Relaxed structures: Ga2Al2N3As

A uniaxial stress strained Ga2Al2N3As along [11-20]. Positive strain is tensile. Indices refer to the conventional cell of the ordered crystal (P3m1). The atoms and the rest of the lattice relaxed, so that the only stress is the imposed one.

Ga2Al2N3As (P3m1), -2% uniaxial strain along [11-20], relaxed in PBE (VASP):
{"group": "Cm", "cell": {"a": 5.759, "b": 3.255, "c": 11.481, "beta": 90.23}, "sites": [["Al", "2a", 0.0008, 0, 0.7332], ["Al", "2a", 0.4971, 0.5, 0.2936], ["As", "2a", 0.0067, 0, 0.0745], ["Ga", "2a", 0.3317, 0, 0.5128], ["Ga", "2a", 0.3341, 0, 0.953], ["N", "2a", 0.0011, 0, 0.5664], ["N", "2a", 0.3291, 0, 0.3372], ["N", "2a", 0.3327, 0, 0.7793]]}

Ga2Al2N3As (P3m1), -1% uniaxial strain along [11-20], relaxed in PBE (VASP):
{"group": "Cm", "cell": {"a": 5.76, "b": 3.288, "c": 11.423, "beta": 90.07}, "sites": [["Al", "2a", 0.0005, 0, 0.7338], ["Al", "2a", 0.4994, 0.5, 0.2935], ["As", "2a", 0.002, 0, 0.0734], ["Ga", "2a", 0.3325, 0, 0.954], ["Ga", "2a", 0.333, 0, 0.513], ["N", "2a", 0.001, 0, 0.5662], ["N", "2a", 0.3319, 0, 0.3365], ["N", "2a", 0.333, 0, 0.7797]]}

Ga2Al2N3As (P3m1), +1% uniaxial strain along [11-20], relaxed in PBE (VASP):
{"group": "Cm", "cell": {"a": 5.739, "b": 3.355, "c": 11.359, "beta": 90.09}, "sites": [["Al", "2a", 0.0003, 0, 0.7342], ["Al", "2a", 0.499, 0.5, 0.2939], ["As", "2a", 0.0029, 0, 0.0724], ["Ga", "2a", 0.166, 0.5, 0.5133], ["Ga", "2a", 0.1667, 0.5, 0.9548], ["N", "2a", 0.0008, 0, 0.5656], ["N", "2a", 0.1648, 0.5, 0.3359], ["N", "2a", 0.1661, 0.5, 0.7798]]}

Ga2Al2N3As (P3m1), +2% uniaxial strain along [11-20], relaxed in PBE (VASP):
{"group": "Cm", "cell": {"a": 5.73, "b": 3.388, "c": 11.327, "beta": 90.17}, "sites": [["Al", "2a", 0.0003, 0, 0.7344], ["Al", "2a", 0.4979, 0.5, 0.2941], ["As", "2a", 0.0064, 0, 0.0719], ["Ga", "2a", 0.1653, 0.5, 0.5135], ["Ga", "2a", 0.1672, 0.5, 0.9553], ["N", "2a", 0.0013, 0, 0.5654], ["N", "2a", 0.1629, 0.5, 0.3356], ["N", "2a", 0.1654, 0.5, 0.7799]]}

Ga2Al2N3As (P3m1), +2% uniaxial strain along [11-20], other dimensions held, relaxed in PBE (VASP):
{"group": "Cm", "cell": {"a": 5.753, "b": 3.388, "c": 11.378, "beta": 90.0}, "sites": [["Al", "2a", 0.0001, 0, 0.7343], ["Al", "2a", 0.4992, 0.5, 0.2941], ["As", "2a", 0.0038, 0, 0.0716], ["Ga", "2a", 0.166, 0.5, 0.5135], ["Ga", "2a", 0.1662, 0.5, 0.9551], ["N", "2a", 0.0013, 0, 0.5656], ["N", "2a", 0.1645, 0.5, 0.3358], ["N", "2a", 0.1655, 0.5, 0.78]]}
